Relaxed structures: Sb2SeTe2

In Sb2SeTe2, one Sb atom in 14 was replaced by P, Pd or W. All runs used one cell of 35 atoms, in which the atoms and the lattice relaxed.

Sb2SeTe2 (R-3m), relaxed in r2SCAN+rVV10:
{"group": "R-3m", "cell": {"a": 4.204, "c": 30.558}, "sites": [["Sb", "6c", 0, 0, 0.3918], ["Se", "3a", 0, 0, 0], ["Te", "6c", 0, 0, 0.2184]]}

P substituting for Sb in Sb2SeTe2 (R-3m), 1 in 14, relaxed in r2SCAN+rVV10:
{"group": "R3", "cell": {"a": 11.072, "c": 30.601}, "sites": [["P", "3a", 0, 0, 0.0243], ["Sb", "3a", 0, 0, 0.8203], ["Sb", "9b", 0.0419, 0.2394, 0.4867], ["Sb", "9b", 0.0442, 0.2381, 0.7046], ["Sb", "9b", 0.1411, 0.7114, 0.8203], ["Sb", "9b", 0.148, 0.7215, 0.038], ["Se", "3a", 0, 0, 0.4269], ["Se", "9b", 0.0477, 0.2398, 0.0959], ["Se", "9b", 0.1451, 0.7167, 0.4282], ["Te", "3a", 0, 0, 0.2101], ["Te", "3a", 0, 0, 0.6471], ["Te", "9b", 0.0492, 0.2394, 0.8768], ["Te", "9b", 0.0515, 0.239, 0.314], ["Te", "9b", 0.1411, 0.714, 0.2109], ["Te", "9b", 0.1576, 0.7107, 0.6483]]}

P substituting for Sb in Sb2SeTe2 (R-3m), 1 in 14, relaxed in rVV10:
{"group": "R3", "cell": {"a": 11.326, "c": 30.288}, "sites": [["P", "3a", 0, 0, 0.4518], ["Sb", "3a", 0, 0, 0.2506], ["Sb", "9b", 0.0424, 0.2392, 0.9169], ["Sb", "9b", 0.0446, 0.2386, 0.1313], ["Sb", "9b", 0.1415, 0.7117, 0.2505], ["Sb", "9b", 0.1474, 0.7214, 0.4647], ["Se", "3a", 0, 0, 0.8558], ["Se", "9b", 0.048, 0.2392, 0.5242], ["Se", "9b", 0.1447, 0.7168, 0.8568], ["Te", "3a", 0, 0, 0.0727], ["Te", "3a", 0, 0, 0.6417], ["Te", "9b", 0.049, 0.2395, 0.3084], ["Te", "9b", 0.0512, 0.2391, 0.7394], ["Te", "9b", 0.1404, 0.7126, 0.6425], ["Te", "9b", 0.1576, 0.7108, 0.0744]]}

Pd substituting for Sb in Sb2SeTe2 (R-3m), 1 in 14, relaxed in r2SCAN+rVV10:
{"group": "R3", "cell": {"a": 11.037, "c": 30.095}, "sites": [["Pd", "3a", 0, 0, 0.4683], ["Sb", "3a", 0, 0, 0.2505], ["Sb", "9b", 0.0469, 0.2377, 0.9158], ["Sb", "9b", 0.0496, 0.2407, 0.1304], ["Sb", "9b", 0.1408, 0.7155, 0.4642], ["Sb", "9b", 0.1443, 0.7146, 0.2484], ["Se", "3a", 0, 0, 0.859], ["Se", "9b", 0.0433, 0.2187, 0.5198], ["Se", "9b", 0.141, 0.7143, 0.8575], ["Te", "3a", 0, 0, 0.0723], ["Te", "3a", 0, 0, 0.6407], ["Te", "9b", 0.0484, 0.2396, 0.7397], ["Te", "9b", 0.049, 0.2391, 0.3075], ["Te", "9b", 0.141, 0.7105, 0.6402], ["Te", "9b", 0.1595, 0.7104, 0.0795]]}

Pd substituting for Sb in Sb2SeTe2 (R-3m), 1 in 14, relaxed in rVV10:
{"group": "R3", "cell": {"a": 11.317, "c": 29.878}, "sites": [["Pd", "3a", 0, 0, 0.3238], ["Sb", "3a", 0, 0, 0.1089], ["Sb", "9b", 0.0483, 0.2382, 0.775], ["Sb", "9b", 0.0494, 0.2408, 0.9858], ["Sb", "9b", 0.1414, 0.7158, 0.3199], ["Sb", "9b", 0.1441, 0.7151, 0.1067], ["Se", "3a", 0, 0, 0.716], ["Se", "9b", 0.0436, 0.2176, 0.3765], ["Se", "9b", 0.1427, 0.7162, 0.7147], ["Te", "3a", 0, 0, 0.4996], ["Te", "3a", 0, 0, 0.927], ["Te", "9b", 0.0485, 0.2394, 0.5946], ["Te", "9b", 0.0488, 0.2388, 0.1672], ["Te", "9b", 0.1397, 0.7107, 0.5003], ["Te", "9b", 0.1607, 0.71, 0.9342]]}

W substituting for Sb in Sb2SeTe2 (R-3m), 1 in 14, spin-polarized, relaxed in r2SCAN+rVV10:
{"group": "R3", "cell": {"a": 11.108, "c": 30.228}, "sites": [["Sb", "3a", 0, 0, 0.8214], ["Sb", "9b", 0.0493, 0.2394, 0.7025], ["Sb", "9b", 0.0531, 0.237, 0.4878], ["Sb", "9b", 0.1405, 0.713, 0.036], ["Sb", "9b", 0.1464, 0.7173, 0.8197], ["Se", "3a", 0, 0, 0.4301], ["Se", "9b", 0.0415, 0.2111, 0.0898], ["Se", "9b", 0.1406, 0.7131, 0.4291], ["Te", "3a", 0, 0, 0.2113], ["Te", "3a", 0, 0, 0.6458], ["Te", "9b", 0.0471, 0.2387, 0.8779], ["Te", "9b", 0.049, 0.2393, 0.3125], ["Te", "9b", 0.1418, 0.7118, 0.2105], ["Te", "9b", 0.1564, 0.7108, 0.6514], ["W", "3a", 0, 0, 0.04]]}

W substituting for Sb in Sb2SeTe2 (R-3m), 1 in 14, spin-polarized, relaxed in rVV10:
{"group": "R3", "cell": {"a": 11.37, "c": 29.99}, "sites": [["Sb", "3a", 0, 0, 0.8226], ["Sb", "9b", 0.049, 0.239, 0.7009], ["Sb", "9b", 0.0524, 0.2369, 0.4894], ["Sb", "9b", 0.1413, 0.7132, 0.0343], ["Sb", "9b", 0.1455, 0.7173, 0.8217], ["Se", "3a", 0, 0, 0.4296], ["Se", "9b", 0.0405, 0.2086, 0.0892], ["Se", "9b", 0.1415, 0.7144, 0.429], ["Te", "3a", 0, 0, 0.214], ["Te", "3a", 0, 0, 0.643], ["Te", "9b", 0.0472, 0.2384, 0.8805], ["Te", "9b", 0.0499, 0.2394, 0.3099], ["Te", "9b", 0.1414, 0.7114, 0.2133], ["Te", "9b", 0.159, 0.7101, 0.6492], ["W", "3a", 0, 0, 0.039]]}
